Relaxed structures: ZnSnO3

Superlattices of ZnSnO3 and ZnHfO3 were built with (0001) interfaces. Each has n planes of Sn and then n of Hf, and n was varied. Each stands free: its atoms and lattice relaxed, so the two kinds of layer share one in-plane lattice. The two pure crystals are given unstrained, in the same structure.

Zn2HfSnO6 (R3), 1 + 1 superlattice, relaxed in HSE06 (VASP) (doubtful: two programs disagree under PBEsol):
{"group": "R3", "cell": {"a": 5.273, "c": 14.195}, "sites": [["Hf", "3a", 0, 0, 0.7823], ["O", "9b", 0.0166, 0.314, 0.3781], ["O", "9b", 0.0187, 0.7041, 0.8793], ["Sn", "3a", 0, 0, 0.2848], ["Zn", "3a", 0, 0, 0.5055], ["Zn", "3a", 0, 0, 0.9987]]}

Zn2HfSnO6 (R3), 1 + 1 superlattice, relaxed in PBEsol (GPAW) (doubtful: two programs disagree under PBEsol):
{"group": "R3", "cell": {"a": 5.272, "c": 14.187}, "sites": [["Hf", "3a", 0, 0, 0.2181], ["O", "9b", 0.0335, 0.3554, 0.2882], ["O", "9b", 0.0351, 0.6816, 0.7867], ["Sn", "3a", 0, 0, 0.7154], ["Zn", "3a", 0, 0, 0.0027], ["Zn", "3a", 0, 0, 0.4955]]}

Zn2HfSnO6 (R3), 1 + 1 superlattice, relaxed in r2SCAN (VASP) (doubtful: two programs disagree under PBEsol):
{"group": "R3", "cell": {"a": 5.276, "c": 14.19}, "sites": [["Hf", "3a", 0, 0, 0.7821], ["O", "9b", 0.0152, 0.3144, 0.378], ["O", "9b", 0.0168, 0.7029, 0.8791], ["Sn", "3a", 0, 0, 0.2847], ["Zn", "3a", 0, 0, 0.5063], ["Zn", "3a", 0, 0, 0.9991]]}

Zn2HfSnO6 (R3), 2 + 2 superlattice, relaxed in HSE06 (VASP):
{"group": "R3", "cell": {"a": 5.275, "c": 28.367}, "sites": [["Hf", "3a", 0, 0, 0.1414], ["Hf", "3a", 0, 0, 0.8915], ["O", "9b", 0.0363, 0.6846, 0.8559], ["O", "9b", 0.0365, 0.6814, 0.3564], ["O", "9b", 0.0367, 0.3523, 0.6067], ["O", "9b", 0.0376, 0.3539, 0.1055], ["Sn", "3a", 0, 0, 0.3917], ["Sn", "3a", 0, 0, 0.6422], ["Zn", "3a", 0, 0, 0.0004], ["Zn", "3a", 0, 0, 0.2529], ["Zn", "3a", 0, 0, 0.5004], ["Zn", "3a", 0, 0, 0.7494]]}

Zn2HfSnO6 (R3), 2 + 2 superlattice, relaxed in PBEsol (GPAW):
{"group": "R3", "cell": {"a": 5.273, "c": 28.343}, "sites": [["Hf", "3a", 0, 0, 0.1086], ["Hf", "3a", 0, 0, 0.8589], ["O", "9b", 0.0096, 0.701, 0.3099], ["O", "9b", 0.0123, 0.3098, 0.5611], ["O", "9b", 0.013, 0.7002, 0.8104], ["O", "9b", 0.0133, 0.3126, 0.0594], ["Sn", "3a", 0, 0, 0.3579], ["Sn", "3a", 0, 0, 0.6088], ["Zn", "3a", 0, 0, 0.0001], ["Zn", "3a", 0, 0, 0.2512], ["Zn", "3a", 0, 0, 0.5005], ["Zn", "3a", 0, 0, 0.7478]]}

Zn2HfSnO6 (R3), 2 + 2 superlattice, relaxed in r2SCAN (VASP):
{"group": "R3", "cell": {"a": 5.277, "c": 28.355}, "sites": [["Hf", "3a", 0, 0, 0.1087], ["Hf", "3a", 0, 0, 0.8586], ["O", "9b", 0.0122, 0.7014, 0.3103], ["O", "9b", 0.0155, 0.3129, 0.5611], ["O", "9b", 0.0156, 0.3134, 0.06], ["O", "9b", 0.0164, 0.7014, 0.8108], ["Sn", "3a", 0, 0, 0.3579], ["Sn", "3a", 0, 0, 0.6084], ["Zn", "3a", 0, 0, 0.2505], ["Zn", "3a", 0, 0, 0.4994], ["Zn", "3a", 0, 0, 0.7468], ["Zn", "3a", 0, 0, 0.9996]]}
